Relaxed structures from a DFT study of Br on O's site in NbO2 (I41/a)

They can include metastable forms and reference structures, such as a clean host or a free molecule. Learned potentials proposed many of the starting structures, and made any amorphous part.

A periodic cell (1 Br, 32 Nb and 63 O atoms, charge +1), relaxed in DD-RSH-CAM:
96
Lattice="-6.8629 -6.8629 -2.9952 -6.8629 6.8629 -2.9952 0 0 -11.981" pbc="T T T"
Br -11.967 0.262 -16.488
O -7.023 -5.01 -14.999
O -10.645 -1.87 -15.032
O -7.078 1.699 -14.972
O -10.135 1.779 -14.943
Nb -8.725 -1.718 -14.811
Nb -5.148 -1.846 -13.7
Nb -8.588 1.855 -13.659
Nb -5.149 4.652 -13.715
O -8.602 -0.183 -13.458
O -5.154 0.258 -13.525
O -5.155 2.818 -13.468
O -8.587 3.757 -13.463
O -8.547 -3.238 -13.409
O -12.022 0.233 -13.411
O -5.15 -3.754 -13.26
Nb -1.853 -1.706 -12.164
Nb -8.452 -1.696 -12.145
Nb -5.318 1.405 -12.004
O -7.176 1.648 -11.981
O -9.949 1.712 -12
O -3.219 1.662 -11.994
O -6.493 5.022 -12.04
O -7.15 -5.087 -11.941
O -10.425 -1.714 -11.946
O -3.759 -1.673 -11.95
O -6.504 -1.643 -11.937
Nb -11.835 1.697 -11.873
Nb -8.402 5.152 -11.847
Nb -5.318 -5.051 -11.534
Nb -1.692 1.616 -10.677
O -5.162 3.015 -10.74
O -8.596 3.623 -10.561
O -8.568 -3.091 -10.478
O -8.568 -0.305 -10.469
O -1.658 -0.299 -10.474
O -12.037 0.181 -10.5
O -5.123 0.381 -10.398
Nb -8.595 -5.002 -10.297
O -5.129 -3.599 -10.306
Nb -5.147 -1.626 -10.284
Nb -8.586 1.596 -10.295
Nb -5.13 4.958 -10.316
O -7.046 -5.127 -9.037
O -10.637 -1.719 -8.984
O -6.658 -1.67 -8.979
O -3.629 -1.672 -8.986
O -10.109 1.714 -8.955
O -7.046 1.779 -8.995
O -3.138 1.797 -9.018
Nb -5 2.056 -8.991
O -6.709 5.091 -8.989
Nb -8.731 -1.707 -8.811
Nb -8.586 1.88 -7.659
Nb -5.148 4.994 -7.726
Nb -5.134 -1.49 -7.615
O -1.683 -0.167 -7.581
O -5.179 -3.712 -7.451
O -8.555 -3.238 -7.454
O -12.019 0.39 -7.511
O -5.146 0.397 -7.534
O -8.578 3.779 -7.505
Nb -12.033 -1.548 -7.363
O -8.626 -0.174 -7.445
O -5.136 3.066 -7.316
Nb -5.301 -5.212 -6.201
Nb -8.437 -1.704 -6.157
Nb -1.836 -1.697 -6.194
O -7.185 -5.164 -5.982
O -10.519 -1.835 -6.004
O -6.538 -1.675 -5.998
O -3.756 -1.69 -6.003
O -7.231 1.7 -5.99
O -3.25 1.696 -6.005
O -10.02 1.886 -6.026
O -6.498 5.137 -6.013
Nb -5.333 1.7 -5.782
Nb -8.444 5.163 -5.833
O -5.169 -3.738 -4.775
Nb -1.71 1.582 -4.681
O -8.599 -3.103 -4.541
O -8.665 -0.308 -4.517
O -1.678 -0.313 -4.511
O -5.167 0.16 -4.502
O -5.169 3.207 -4.492
O -8.573 3.63 -4.54
Nb -8.567 -4.999 -4.334
Nb -5.148 -1.832 -4.289
Nb -8.618 1.601 -4.31
Nb -4.974 1.643 -3.205
Nb -5.007 -4.605 -3.067
O -6.743 -1.748 -3.039
O -3.553 -1.677 -3.036
O -3.087 1.686 -3.007
O -6.677 5.022 -2.968
O -1.642 -0.18 -1.517

A periodic cell (1 Br, 32 Nb and 63 O atoms, net moment 1 μB), relaxed in DD-RSH-CAM:
96
Lattice="-6.8629 -6.8629 -2.9952 -6.8629 6.8629 -2.9952 0 0 -11.981" pbc="T T T"
Br -11.948 0.261 -16.489
O -7.025 -5.017 -15.003
O -10.636 -1.886 -15.04
O -7.083 1.698 -14.968
O -10.136 1.775 -14.932
Nb -8.725 -1.726 -14.814
Nb -5.147 -1.839 -13.711
Nb -8.597 1.858 -13.651
Nb -5.152 4.649 -13.722
O -8.601 -0.192 -13.472
O -5.162 0.261 -13.522
O -5.158 2.816 -13.467
O -8.588 3.762 -13.472
O -8.538 -3.246 -13.417
O -11.99 0.179 -13.37
O -5.168 -3.732 -13.27
Nb -8.451 -1.702 -12.153
Nb -1.849 -1.707 -12.17
O -7.182 -5.101 -11.951
O -3.751 -1.66 -11.969
Nb -5.322 1.404 -11.984
O -7.184 1.643 -11.986
O -9.924 1.705 -11.988
O -3.223 1.656 -12.002
O -6.496 5.022 -12.049
O -10.413 -1.753 -11.947
O -6.503 -1.648 -11.94
Nb -11.84 1.685 -11.879
Nb -8.407 5.152 -11.844
Nb -5.351 -5.076 -11.552
Nb -1.696 1.61 -10.681
O -5.165 3.008 -10.739
O -8.591 3.62 -10.56
O -8.557 -3.097 -10.473
O -8.567 -0.315 -10.474
O -1.65 -0.301 -10.486
O -11.964 0.146 -10.527
O -5.121 0.377 -10.395
Nb -8.6 -5.005 -10.292
O -5.065 -3.589 -10.303
Nb -5.14 -1.673 -10.297
Nb -8.59 1.586 -10.301
Nb -5.129 4.981 -10.317
O -7.071 -5.132 -9.005
O -10.624 -1.739 -8.979
O -6.66 -1.655 -8.989
O -3.61 -1.633 -9.003
O -10.117 1.709 -8.971
O -7.052 1.776 -8.992
O -3.133 1.791 -9.024
Nb -5.003 2.038 -8.988
O -6.706 5.078 -8.977
Nb -8.719 -1.708 -8.813
Nb -8.601 1.873 -7.665
Nb -5.137 4.996 -7.723
Nb -5.124 -1.528 -7.623
O -1.675 -0.171 -7.571
O -5.124 -3.659 -7.507
O -8.56 -3.238 -7.459
O -12.026 0.355 -7.505
O -5.145 0.388 -7.539
O -8.582 3.772 -7.503
Nb -12.027 -1.542 -7.371
O -8.635 -0.174 -7.442
O -5.133 3.049 -7.313
Nb -5.321 -5.197 -6.242
Nb -8.439 -1.707 -6.159
Nb -1.828 -1.703 -6.194
O -7.201 -5.163 -5.993
O -10.513 -1.849 -6.003
O -6.54 -1.681 -6.001
O -3.746 -1.684 -5.996
O -7.242 1.694 -5.992
O -3.259 1.688 -6.003
O -10.033 1.888 -6.024
O -6.499 5.132 -6.022
Nb -5.345 1.688 -5.788
Nb -8.439 5.158 -5.837
O -5.172 -3.737 -4.784
Nb -1.726 1.576 -4.68
O -8.593 -3.11 -4.546
O -8.665 -0.311 -4.516
O -1.68 -0.319 -4.513
O -5.172 0.155 -4.504
O -5.18 3.194 -4.5
O -8.575 3.625 -4.54
Nb -8.574 -5.005 -4.339
Nb -5.143 -1.836 -4.298
Nb -8.628 1.597 -4.304
Nb -4.988 1.641 -3.206
Nb -5.019 -4.596 -3.075
O -6.741 -1.748 -3.049
O -3.547 -1.673 -3.043
O -3.099 1.685 -3.003
O -6.678 5.013 -2.972
O -1.64 -0.18 -1.526

A periodic cell (32 Nb and 64 O atoms), relaxed in HSE06:
96
Lattice="-6.8629 -6.8629 -2.9952 -6.8629 6.8629 -2.9952 0 0 -11.981" pbc="T T T"
O -12.013 0.14 -16.425
O -7.024 -5.133 -15.024
O -10.607 -1.754 -14.992
O -10.112 1.712 -14.944
O -7.045 1.717 -14.941
Nb -8.72 -1.716 -14.798
Nb -5.147 -1.716 -13.663
Nb -8.588 1.868 -13.653
Nb -5.145 4.972 -13.652
O -8.541 -0.181 -13.462
O -12.008 0.259 -13.452
O -5.143 0.315 -13.471
O -5.15 3.039 -13.469
O -8.589 3.776 -13.481
O -5.152 -3.647 -13.365
O -8.503 -3.244 -13.439
Nb -1.849 -1.712 -12.172
Nb -5.304 -5.234 -12.088
Nb -8.449 -1.702 -12.148
O -7.199 -5.167 -11.956
O -6.49 -1.655 -11.956
O -3.768 -1.677 -11.969
Nb -5.318 1.556 -11.95
O -9.952 1.707 -11.996
O -7.211 1.708 -11.982
O -3.221 1.715 -12.002
O -6.53 5.122 -12.002
O -10.41 -1.714 -11.944
Nb -11.859 1.684 -11.811
Nb -8.43 5.155 -11.829
Nb -1.702 1.585 -10.675
O -5.154 3.116 -10.722
O -5.147 -3.761 -10.465
O -8.558 -3.091 -10.483
O -8.563 -0.316 -10.471
O -1.692 -0.318 -10.494
O -12.014 0.164 -10.494
O -5.146 0.389 -10.469
O -8.616 3.621 -10.544
Nb -8.584 -5.002 -10.302
Nb -5.151 -1.872 -10.337
Nb -8.601 1.582 -10.301
Nb -5.143 5.117 -10.288
O -7.052 -5.148 -9.022
O -10.613 -1.729 -8.99
O -6.665 -1.685 -9.031
O -3.629 -1.676 -9.048
O -7.049 1.79 -9.001
O -3.125 1.8 -9.027
Nb -5.003 2.033 -9.005
O -6.732 5.106 -8.953
O -10.115 1.697 -8.934
Nb -8.716 -1.715 -8.807
Nb -5.134 -1.531 -7.669
Nb -8.578 1.866 -7.651
Nb -5.14 4.992 -7.71
O -1.744 -0.171 -7.553
O -5.151 -3.62 -7.496
O -8.57 -0.182 -7.453
O -12.01 0.307 -7.46
O -5.14 0.384 -7.533
O -8.609 3.769 -7.473
O -8.558 -3.252 -7.45
Nb -12.003 -1.589 -7.325
O -5.141 3.043 -7.316
Nb -5.284 -5.159 -6.184
Nb -8.42 -1.715 -6.159
Nb -1.846 -1.705 -6.185
O -7.193 -5.166 -5.988
O -10.48 -1.748 -5.962
O -6.504 -1.715 -5.99
O -3.779 -1.721 -5.995
O -9.978 1.711 -5.99
O -7.212 1.696 -5.992
O -3.247 1.703 -6.005
O -6.517 5.131 -6.002
Nb -11.87 1.676 -5.791
Nb -5.306 1.667 -5.767
Nb -8.411 5.146 -5.833
Nb -1.71 1.569 -4.672
O -5.134 -3.813 -4.498
O -8.562 -3.09 -4.509
O -8.586 -0.334 -4.499
O -1.725 -0.334 -4.482
O -5.14 0.145 -4.475
O -5.157 3.215 -4.51
O -8.591 3.61 -4.534
Nb -8.563 -4.996 -4.333
Nb -5.132 -1.916 -4.335
Nb -8.578 1.57 -4.309
Nb -4.986 1.695 -3.165
O -6.661 -1.725 -3.036
O -3.625 -1.721 -3.018
O -3.086 1.711 -2.984
O -6.677 5.111 -2.963
O -1.704 -0.189 -1.536

A periodic cell (32 Nb and 64 O atoms), relaxed in DD-RSH-CAM:
96
Lattice="-6.8629 -6.8629 -2.9952 -6.8629 6.8629 -2.9952 0 0 -11.981" pbc="T T T"
O -12.013 0.147 -16.422
O -7.028 -5.135 -15.028
O -10.602 -1.752 -14.989
O -10.107 1.711 -14.939
O -7.051 1.717 -14.938
Nb -8.718 -1.718 -14.797
Nb -5.147 -1.713 -13.659
Nb -8.587 1.862 -13.651
Nb -5.147 4.981 -13.648
O -8.542 -0.189 -13.457
O -12.008 0.261 -13.454
O -5.144 0.318 -13.464
O -5.15 3.048 -13.468
O -8.588 3.769 -13.48
O -5.151 -3.646 -13.37
O -8.506 -3.241 -13.436
Nb -1.847 -1.714 -12.169
Nb -5.3 -5.227 -12.092
Nb -8.453 -1.705 -12.145
O -7.191 -5.167 -11.953
O -6.495 -1.663 -11.955
O -3.764 -1.683 -11.968
Nb -5.317 1.571 -11.95
O -9.957 1.707 -11.994
O -7.207 1.707 -11.981
O -3.213 1.715 -12.002
O -6.537 5.124 -11.999
O -10.416 -1.719 -11.942
Nb -11.86 1.683 -11.81
Nb -8.435 5.153 -11.829
Nb -1.699 1.587 -10.675
O -5.153 3.119 -10.714
O -5.146 -3.758 -10.462
O -8.561 -3.099 -10.48
O -8.566 -0.312 -10.47
O -1.693 -0.313 -10.493
O -12.012 0.167 -10.492
O -5.148 0.395 -10.479
O -8.614 3.624 -10.545
Nb -8.581 -5.007 -10.301
Nb -5.153 -1.875 -10.339
Nb -8.601 1.583 -10.3
Nb -5.144 5.127 -10.287
O -3.636 -1.679 -9.051
O -7.056 -5.149 -9.021
O -10.608 -1.731 -8.987
O -6.661 -1.688 -9.035
O -7.056 1.789 -8.999
O -3.128 1.799 -9.026
Nb -5.002 2.017 -9.01
O -6.728 5.105 -8.952
O -10.11 1.699 -8.93
Nb -8.715 -1.717 -8.806
Nb -5.135 -1.535 -7.667
Nb -5.142 4.997 -7.71
O -1.743 -0.178 -7.554
Nb -8.578 1.861 -7.649
O -5.151 -3.626 -7.496
O -12.009 0.301 -7.458
O -5.141 0.376 -7.535
O -8.607 3.762 -7.471
O -8.559 -3.249 -7.447
O -8.569 -0.189 -7.449
Nb -12.004 -1.591 -7.325
O -5.141 3.04 -7.329
Nb -5.281 -5.158 -6.183
Nb -8.424 -1.718 -6.157
Nb -1.845 -1.708 -6.182
O -7.187 -5.167 -5.989
O -10.486 -1.748 -5.958
O -6.511 -1.716 -5.991
O -3.776 -1.721 -5.997
O -9.983 1.71 -5.989
O -7.206 1.696 -5.989
O -3.24 1.702 -6.006
O -6.523 5.13 -6
Nb -11.871 1.679 -5.797
Nb -5.302 1.671 -5.771
Nb -8.415 5.143 -5.833
Nb -1.71 1.569 -4.669
O -5.135 -3.804 -4.499
O -8.563 -3.097 -4.508
O -8.586 -0.33 -4.497
O -1.724 -0.331 -4.482
O -5.143 0.153 -4.481
O -5.157 3.21 -4.513
O -8.59 3.613 -4.534
Nb -8.561 -5.001 -4.334
Nb -5.134 -1.909 -4.335
Nb -8.577 1.571 -4.309
Nb -4.989 1.697 -3.162
O -6.657 -1.726 -3.035
O -3.632 -1.721 -3.019
O -3.093 1.709 -2.985
O -6.673 5.112 -2.96
O -1.705 -0.196 -1.537
